YMn2B6 (Immm)

The starting structure is a calculated one from the Open Quantum Materials Database.

VASP relaxed the cell in r2SCAN, with PBE PAW potentials (B, Mn_pv, Y_sv), a 520 eV cutoff, Gaussian smearing of 0.1 eV. A copy was also relaxed with PBEsol (VASP) and the machine-learned potential SevenNet-l3i5.

Computing times, on virtual CPUs of a shared Intel Xeon server
Method | k-points | One run
r2SCAN (VASP) | 11×11×11 | not given
PBEsol (VASP) | 11×11×11 | not given
LAK (VASP) | 11×11×11 | not given
TM (VASP) | 11×11×11 | not given
SevenNet-l3i5 | n/a | 1.2 s on 1 CPU
PBEsol+DMFT (w2dynamics) | 12×12×12 | 10 min on 8 CPUs
One run is the wall time to compute the 9-atom cell from scratch, at fixed geometry with those k-points, plus any analysis of its bands, orbitals and charges, which differs between methods. DMFT's k-points and times are for primitive cells, which can have fewer atoms, and one run covers its bands and all the iterations of its loop.

r2SCAN tends to overstate a metal's moments. The formation energy's elemental references include antiferromagnetic fcc Mn. Optical values are for the mean permittivity over polarisations, from direct transitions, broadened by 0.1 eV or more, and lack excitons, local fields and phonons. They have a k-mesh of their own (16×16×16), which can leave them a few per cent off. Free electrons have Gaussian fillings of 0.2 eV here, and an assumed damping of 0.1 eV. In tests on known metals, the reflectance of orange or red light was typically 5 points off, but up to 30 in coloured ones such as copper and gold. In tests on known crystals, the index and extinction at 193 nm were typically 0.1 off, and at times 0.6. Bulk YMn2B6 was computed with parallel spins. At its relaxed geometry under PBEsol, one antiparallel start ends about 20 meV per magnetic atom higher, and no other order was tried. That test may not hold for r2SCAN, which finds much larger moments.

The crystal is orthorhombic (Immm). Its primitive cell in extended XYZ format, in Å:
9
Lattice="-1.5508 3.2088 4.1144 1.5508 -3.2088 4.1144 1.5508 3.2088 -4.1144" pbc="T T T"
B 0 0.906 4.114
B 1.551 2.302 0
B 0 1.513 2.499
B 1.551 1.696 1.615
B 1.551 1.696 -1.615
B 0 1.513 5.73
Mn 1.551 0 2.824
Mn 0 3.209 1.29
Y 0 0 0

At 0 K, SevenNet-l3i5 finds no imaginary vibration in a supercell of 72 atoms.

Property | r2SCAN | PBEsol | SevenNet-l3i5
Formation energy (eV/atom) | −0.545 | −0.632 | −0.590
Spin moment per atom (μB) | 0.39 | 0.13 | n/a
Volume per atom (Å³) | 9.10 | 8.75 | 9.18
Reflectance at 589 nm (%) | 51.8 | 53.8 | n/a
Refractive index at 589 nm | 2.98 | 2.57 | n/a
Extinction coefficient at 193 nm | 1.95 | 2.04 | n/a

It has no band gap in r2SCAN, and the states at the Fermi level are mainly Mn d. Dynamical mean-field theory (PBEsol+DMFT in w2dynamics; U = 6 eV and J = 0.76 eV on Mn d) describes the paramagnet at 600 K. Such results depend on U and J. The paramagnet is a metal whose quasiparticles are damped, so its mass enhancement is rough. It has a mass enhancement of 1.8 and no large unscreened d moment.